Relaxed structures: Fe2PtPdNi4

In Fe2PtPdNi4, every Fe atom was replaced by Mn, Co or Ru. Each began in the structure of Fe2PtPdNi4, and the atoms and the lattice relaxed within its symmetry.

Fe2PtPdNi4 (Pmm2), spin-polarized, relaxed in r2SCAN (VASP):
{"group": "Pmm2", "cell": {"a": 3.626, "b": 3.67, "c": 7.316}, "sites": [["Fe", "1a", 0, 0, 0.0103], ["Fe", "1a", 0, 0, 0.489], ["Ni", "1b", 0, 0.5, 0.2614], ["Ni", "1b", 0, 0.5, 0.7392], ["Ni", "1c", 0.5, 0, 0.2607], ["Ni", "1d", 0.5, 0.5, 0.4917], ["Pd", "1c", 0.5, 0, 0.7376], ["Pt", "1d", 0.5, 0.5, 0.01]]}

Mn2PtPdNi4 (Pmm2), spin-polarized, relaxed in r2SCAN (VASP):
{"group": "Pmm2", "cell": {"a": 3.665, "b": 3.712, "c": 7.371}, "sites": [["Mn", "1a", 0, 0, 0.0102], ["Mn", "1a", 0, 0, 0.4901], ["Ni", "1b", 0, 0.5, 0.2606], ["Ni", "1b", 0, 0.5, 0.74], ["Ni", "1c", 0.5, 0, 0.2597], ["Ni", "1d", 0.5, 0.5, 0.4909], ["Pd", "1c", 0.5, 0, 0.7388], ["Pt", "1d", 0.5, 0.5, 0.0097]]}

Mn2PtPdNi4 (Pmm2), spin-polarized, relaxed in PBEsol (VASP):
{"group": "Pmm2", "cell": {"a": 3.627, "b": 3.658, "c": 7.271}, "sites": [["Mn", "1a", 0, 0, 0.0098], ["Mn", "1a", 0, 0, 0.4905], ["Ni", "1b", 0, 0.5, 0.2602], ["Ni", "1b", 0, 0.5, 0.7405], ["Ni", "1c", 0.5, 0, 0.2599], ["Ni", "1d", 0.5, 0.5, 0.4911], ["Pd", "1c", 0.5, 0, 0.7389], ["Pt", "1d", 0.5, 0.5, 0.0092]]}

Co2PtPdNi4 (Pmm2), spin-polarized, relaxed in PBEsol (VASP):
{"group": "Pmm2", "cell": {"a": 3.57, "b": 3.614, "c": 7.199}, "sites": [["Co", "1a", 0, 0, 0.0098], ["Co", "1a", 0, 0, 0.4897], ["Ni", "1b", 0, 0.5, 0.2604], ["Ni", "1b", 0, 0.5, 0.7409], ["Ni", "1c", 0.5, 0, 0.2599], ["Ni", "1d", 0.5, 0.5, 0.4906], ["Pd", "1c", 0.5, 0, 0.7386], ["Pt", "1d", 0.5, 0.5, 0.01]]}

Ru2PtPdNi4 (Pmm2), relaxed in PBEsol (VASP):
{"group": "Pmm2", "cell": {"a": 3.663, "b": 3.714, "c": 7.237}, "sites": [["Ni", "1b", 0, 0.5, 0.7422], ["Ni", "1c", 0.5, 0, 0.2555], ["Ni", "1c", 0.5, 0, 0.7428], ["Ni", "1d", 0.5, 0.5, 0.5101], ["Pd", "1b", 0, 0.5, 0.2585], ["Pt", "1d", 0.5, 0.5, 0.9894], ["Ru", "1a", 0, 0, 0.5117], ["Ru", "1a", 0, 0, 0.9898]]}

Ru2PtPdNi4 (Pmm2), held on the lattice of Fe2PtPdNi4, relaxed in r2SCAN (VASP):
{"group": "Pmm2", "cell": {"a": 3.626, "b": 3.67, "c": 7.316}, "sites": [["Ni", "1b", 0, 0.5, 0.2582], ["Ni", "1b", 0, 0.5, 0.743], ["Ni", "1c", 0.5, 0, 0.2577], ["Ni", "1d", 0.5, 0.5, 0.4897], ["Pd", "1c", 0.5, 0, 0.7418], ["Pt", "1d", 0.5, 0.5, 0.0108], ["Ru", "1a", 0, 0, 0.0115], ["Ru", "1a", 0, 0, 0.4874]]}

Ru2PtPdNi4 (Pmm2), held on the lattice of Fe2PtPdNi4, relaxed in PBEsol (VASP):
{"group": "Pmm2", "cell": {"a": 3.61, "b": 3.638, "c": 7.231}, "sites": [["Ni", "1b", 0, 0.5, 0.2579], ["Ni", "1b", 0, 0.5, 0.7433], ["Ni", "1c", 0.5, 0, 0.2576], ["Ni", "1d", 0.5, 0.5, 0.4907], ["Pd", "1c", 0.5, 0, 0.7419], ["Pt", "1d", 0.5, 0.5, 0.0097], ["Ru", "1a", 0, 0, 0.0105], ["Ru", "1a", 0, 0, 0.4883]]}
